Relaxed structures: MoSi

Films of MoSi with (001) faces were cut to different thicknesses. Each has the bulk's composition, and bare surfaces. The in-plane lattice was held at the bulk's, and all atoms relaxed.

MoSi (P213), relaxed in PBEsol (GPAW):
{"group": "P2_13", "cell": {"a": 4.84}, "sites": [["Mo", "4a", 0.1377, 0.1377, 0.1377], ["Si", "4a", 0.152, 0.348, 0.652]]}

The (001) surface of MoSi (P213), 4.8 Å film, relaxed in PBEsol (GPAW):
8
Lattice="4.8397 0 0 0 4.8397 0 0 0 16.5069" pbc="T T F"
Si 0.669 0.631 6.773
Si 4.171 3.016 6.796
Mo 3.112 0.601 7.335
Mo 1.727 3.041 7.311
Mo 0.693 1.819 9.172
Mo 4.146 4.219 9.196
Si 3.089 1.789 9.734
Si 1.752 4.244 9.711

The (001) surface of MoSi (P213), 7.3 Å film, relaxed in PBEsol (GPAW):
12
Lattice="4.8397 0 0 0 4.8397 0 0 0 18.9261" pbc="T T F"
Si 4.109 2.84 6.658
Mo 3.196 0.445 6.778
Si 0.825 0.889 7.413
Mo 1.704 3.219 7.594
Mo 4.206 4.291 8.857
Si 3.135 1.818 9.025
Si 1.704 4.238 9.901
Mo 0.634 1.871 10.069
Mo 3.135 0.799 11.332
Si 4.014 3.309 11.513
Mo 1.644 2.864 12.148
Si 0.73 0.42 12.268

The (001) surface of MoSi (P213), 9.7 Å film, relaxed in PBEsol (GPAW):
16
Lattice="4.8397 0 0 0 4.8397 0 0 0 21.3454" pbc="T T F"
Mo 3.165 0.371 6.731
Si 4.083 2.79 6.69
Si 0.806 0.861 7.425
Mo 1.679 3.214 7.619
Mo 4.207 4.265 8.866
Si 3.111 1.753 9.008
Mo 0.643 1.717 10.009
Si 1.665 4.079 9.983
Mo 3.063 0.703 11.336
Si 4.085 3.18 11.362
Si 0.691 0.667 12.337
Mo 1.787 2.994 12.479
Mo 4.098 4.045 13.726
Si 3.226 1.559 13.92
Mo 0.745 2.049 14.615
Si 1.663 4.47 14.656
